Relaxed structures: Sr3OS2

In Sr3OS2, every S atom was replaced by Se or Te. Each began in the structure of Sr3OS2, and the atoms and the lattice relaxed within its symmetry.

Sr3OS2 (P-3m1), relaxed in PBEsol (Quantum ESPRESSO):
{"group": "P-3m1", "cell": {"a": 4.003, "c": 9.931}, "sites": [["O", "1b", 0, 0, 0.5], ["S", "2d", "1/3", "2/3", 0.8195], ["Sr", "1a", 0, 0, 0], ["Sr", "2d", "1/3", "2/3", 0.3609]]}

Sr3OS2 (P-3m1), relaxed in LDA (VASP):
{"group": "P-3m1", "cell": {"a": 3.966, "c": 9.845}, "sites": [["O", "1b", 0, 0, 0.5], ["S", "2d", "1/3", "2/3", 0.8191], ["Sr", "1a", 0, 0, 0], ["Sr", "2d", "1/3", "2/3", 0.3619]]}

Sr3OS2 (P-3m1), relaxed in TM (VASP):
{"group": "P-3m1", "cell": {"a": 4.041, "c": 9.999}, "sites": [["O", "1b", 0, 0, 0.5], ["S", "2d", "1/3", "2/3", 0.8196], ["Sr", "1a", 0, 0, 0], ["Sr", "2d", "1/3", "2/3", 0.3606]]}

Sr3OSe2 (P-3m1), relaxed in PBEsol (Quantum ESPRESSO):
{"group": "P-3m1", "cell": {"a": 4.096, "c": 10.24}, "sites": [["O", "1b", 0, 0, 0.5], ["Se", "2d", "1/3", "2/3", 0.8163], ["Sr", "1a", 0, 0, 0], ["Sr", "2d", "1/3", "2/3", 0.3673]]}

Sr3OSe2 (P-3m1), relaxed in LDA (VASP):
{"group": "P-3m1", "cell": {"a": 4.059, "c": 10.148}, "sites": [["O", "1b", 0, 0, 0.5], ["Se", "2d", "1/3", "2/3", 0.8158], ["Sr", "1a", 0, 0, 0], ["Sr", "2d", "1/3", "2/3", 0.3684]]}

Sr3OSe2 (P-3m1), relaxed in TM (VASP):
{"group": "P-3m1", "cell": {"a": 4.139, "c": 10.303}, "sites": [["O", "1b", 0, 0, 0.5], ["Se", "2d", "1/3", "2/3", 0.8164], ["Sr", "1a", 0, 0, 0], ["Sr", "2d", "1/3", "2/3", 0.3671]]}

Sr3OTe2 (P-3m1), unstable to distortion according to a learned potential, relaxed in LDA (VASP):
{"group": "P-3m1", "cell": {"a": 4.221, "c": 10.76}, "sites": [["O", "1b", 0, 0, 0.5], ["Sr", "1a", 0, 0, 0], ["Sr", "2d", "1/3", "2/3", 0.38], ["Te", "2d", "1/3", "2/3", 0.8101]]}

Sr3OTe2 (P-3m1), unstable to distortion according to a learned potential, relaxed in TM (VASP):
{"group": "P-3m1", "cell": {"a": 4.308, "c": 10.914}, "sites": [["O", "1b", 0, 0, 0.5], ["Sr", "1a", 0, 0, 0], ["Sr", "2d", "1/3", "2/3", 0.3784], ["Te", "2d", "1/3", "2/3", 0.8107]]}

Sr3OSe2 (P-3m1), held on the lattice of Sr3OS2, relaxed in PBEsol (Quantum ESPRESSO):
{"group": "P-3m1", "cell": {"a": 4.002, "c": 9.931}, "sites": [["O", "1b", 0, 0, 0.5], ["Se", "2d", "1/3", "2/3", 0.8152], ["Sr", "1a", 0, 0, 0], ["Sr", "2d", "1/3", "2/3", 0.3698]]}

Sr3OSe2 (P-3m1), held on the lattice of Sr3OS2, relaxed in LDA (VASP):
{"group": "P-3m1", "cell": {"a": 3.966, "c": 9.845}, "sites": [["O", "1b", 0, 0, 0.5], ["Se", "2d", "1/3", "2/3", 0.8147], ["Sr", "1a", 0, 0, 0], ["Sr", "2d", "1/3", "2/3", 0.3708]]}

Sr3OSe2 (P-3m1), held on the lattice of Sr3OS2, relaxed in TM (VASP):
{"group": "P-3m1", "cell": {"a": 4.041, "c": 9.999}, "sites": [["O", "1b", 0, 0, 0.5], ["Se", "2d", "1/3", "2/3", 0.8152], ["Sr", "1a", 0, 0, 0], ["Sr", "2d", "1/3", "2/3", 0.3695]]}
